Relaxed structures: KNiAu3C6N6

In KNiAu3C6N6, every Ni atom was replaced by Pd or Pt. Each began in the structure of KNiAu3C6N6, and the atoms and the lattice relaxed within its symmetry.

KNiAu3C6N6 (P312), spin-polarized, relaxed in r2SCAN (VASP) (doubtful):
{"group": "P312", "cell": {"a": 6.782, "c": 7.7}, "sites": [["Au", "3k", 0.3416, 0.1708, 0.5], ["C", "6l", 0.3397, 0.0098, 0.2855], ["K", "1a", 0, 0, 0], ["N", "6l", 0.0915, 0.4262, 0.1618], ["Ni", "1c", "1/3", "2/3", 0]]}

KNiAu3C6N6 (P312), spin-polarized, relaxed in PBEsol (GPAW):
{"group": "P312", "cell": {"a": 6.603, "c": 7.772}, "sites": [["Au", "3k", 0.3416, 0.1708, 0.5], ["C", "6l", 0.3403, 0.0097, 0.284], ["K", "1a", 0, 0, 0], ["N", "6l", 0.0908, 0.4267, 0.159], ["Ni", "1c", "1/3", "2/3", 0]]}

KNiAu3C6N6 (P312), spin-polarized, relaxed in BEEF-vdW (VASP):
{"group": "P312", "cell": {"a": 7.165, "c": 7.554}, "sites": [["Au", "3k", 0.3429, 0.1714, 0.5], ["C", "6l", 0.34, 0.0059, 0.2859], ["K", "1a", 0, 0, 0], ["N", "6l", 0.0979, 0.4314, 0.164], ["Ni", "1c", "1/3", "2/3", 0]]}

KPdAu3C6N6 (P312), relaxed in PBEsol (GPAW):
{"group": "P312", "cell": {"a": 6.53, "c": 8.137}, "sites": [["Au", "3k", 0.3406, 0.1703, 0.5], ["C", "6l", 0.3394, 0.0177, 0.2886], ["K", "1a", 0, 0, 0], ["N", "6l", 0.0718, 0.4069, 0.163], ["Pd", "1c", "1/3", "2/3", 0]]}

KPdAu3C6N6 (P312), relaxed in BEEF-vdW (VASP):
{"group": "P312", "cell": {"a": 7.081, "c": 7.961}, "sites": [["Au", "3k", 0.3435, 0.1717, 0.5], ["C", "6l", 0.34, 0.016, 0.2893], ["K", "1a", 0, 0, 0], ["N", "6l", 0.0781, 0.4102, 0.1661], ["Pd", "1c", "1/3", "2/3", 0]]}

KPtAu3C6N6 (P312), unstable to distortion according to a learned potential, relaxed in PBEsol (GPAW):
{"group": "P312", "cell": {"a": 6.54, "c": 8.032}, "sites": [["Au", "3k", 0.3422, 0.1711, 0.5], ["C", "6l", 0.34, 0.0139, 0.2883], ["K", "1a", 0, 0, 0], ["N", "6l", 0.0723, 0.4063, 0.1589], ["Pt", "1c", "1/3", "2/3", 0]]}

KPtAu3C6N6 (P312), unstable to distortion according to a learned potential, relaxed in BEEF-vdW (VASP):
{"group": "P312", "cell": {"a": 7.076, "c": 7.91}, "sites": [["Au", "3k", 0.3446, 0.1723, 0.5], ["C", "6l", 0.3405, 0.0148, 0.2888], ["K", "1a", 0, 0, 0], ["N", "6l", 0.0778, 0.4093, 0.1634], ["Pt", "1c", "1/3", "2/3", 0]]}
